Monoclinic PrMnSn4 from first principles

The starting structure is that of LuNiSn4 (Cmmm), with Lu replaced by Pr, and Ni replaced by Mn.

VASP relaxed the atoms and the lattice in PBE, with PBE PAW potentials (Mn_pv, Sn_d, Pr_3), a 520 eV cutoff, Gaussian smearing of 0.1 eV and 4×4×2 k-points along the computed cell's own vectors. The spins are collinear and spin–orbit coupling is left out, so no moment has an orbital part. An atom's moment is the part within a sphere round it, so the atoms' moments needn't add up to the cell's. In a test, such moments on V to Ni lay typically 0.2 to 0.4 μB from measured ordered moments. In a test, a search of spin orders like the one below ended with antiparallel spins for three in four known antiferromagnets, and with parallel ones for seven in eight ferromagnets.

Computing times, on virtual CPUs of a shared server
Method | k-points | Work | Runs | Total CPU time
PBE (VASP) | 4×4×2 | 1 cell of 24 atoms, relaxed | 12 | 17 h
A total includes any relaxation, mostly from another method's geometry, and further runs for band edges, spin states, other properties or references, whose cells and meshes can differ.

A machine-learned potential finds that the relaxed structure, once disturbed, distorts and gains about 24 meV per atom or more. The relaxed crystal lies within 0.1 Å of the higher symmetry Cmmm. In a test of crystals so near a higher symmetry, about one in twenty had stopped over 1 meV per atom short of its minimum. The 4f electrons of Pr are frozen in the core, as in Pr³⁺, so no computed moment includes theirs. By Hund's rules the free ion has 3.2 μB, from spin and orbit together, and a crystal's field can lower that. The PBE formation energy is against the pure elements, each relaxed by the same method, and has no fitted corrections. In a test on known compounds, such values lay typically 0.05 eV per atom from measured enthalpies, and over 0.18 in one case of ten. It doesn't show whether the crystal is stable against other compounds.

The crystal is monoclinic (P2/m). Its 24-atom cell in fractional coordinates:
a, b, c = 6.403, 6.403, 15.276 Å; α, β, γ = 84.03°, 84.03°, 90.67°
Mn 0.7241 0.2241 0.1028
Mn 0.2759 0.7759 0.8972
Mn 0.2241 0.7241 0.1028
Mn 0.7759 0.2759 0.8972
Sn 0.5 0 0
Sn 0 0 0
Sn 0.6415 0.1415 0.4342
Sn 0.3585 0.8585 0.5658
Sn 0.446 0.946 0.2145
Sn 0.554 0.054 0.7855
Sn 0.9468 0.9468 0.2133
Sn 0.5532 0.5532 0.7867
Sn 0 0.5 0
Sn 0.5 0.5 0
Sn 0.1415 0.6415 0.4342
Sn 0.8585 0.3585 0.5658
Sn 0.946 0.446 0.2145
Sn 0.054 0.554 0.7855
Sn 0.4468 0.4468 0.2133
Sn 0.0532 0.0532 0.7867
Pr 0.8457 0.8457 0.6171
Pr 0.6543 0.6543 0.3829
Pr 0.3457 0.3457 0.6171
Pr 0.1543 0.1543 0.3829

Spin moments in μB, without the 4f electrons of Pr, in the same order of atoms:
PBE: 3.00 3.00 −3.00 −3.00 0.00 0.00 0.00 0.00 0.00 0.00 0.00 0.00 0.00 0.00 0.00 0.00 0.00 0.00 0.00 0.00 0.00 0.00 0.00 0.00

Net spin moment of the 24-atom cell, without the 4f electrons of Pr: PBE gives 0.00 μB
Formation energy: PBE gives −0.270 eV/atom
Volume: PBE gives 25.81 Å³ per atom

In PBE the state given has antiparallel spins that cancel, and no gap or one of under 0.1 eV. Its spins started with sizes of 4 μB on Mn. The cell was doubled to hold this order. The crystal was first relaxed from a start with parallel spins, and two other patterns of signs were then tried at that geometry. The lower lay 115 meV per atom of Mn below the first state, so it was relaxed in its turn and is the one given. The first had parallel spins, with a net moment of 11.06 μB for this cell. An order that wasn't tried may lie lower. The relaxation kept the symmetry of the atoms and their starting spins. Any distortions of under 0.02 Å were then averaged out. The crystal started in the space group Cmmm and ended in P2/m. That change may belong to this one state at 0 K, and need not be seen in a sample.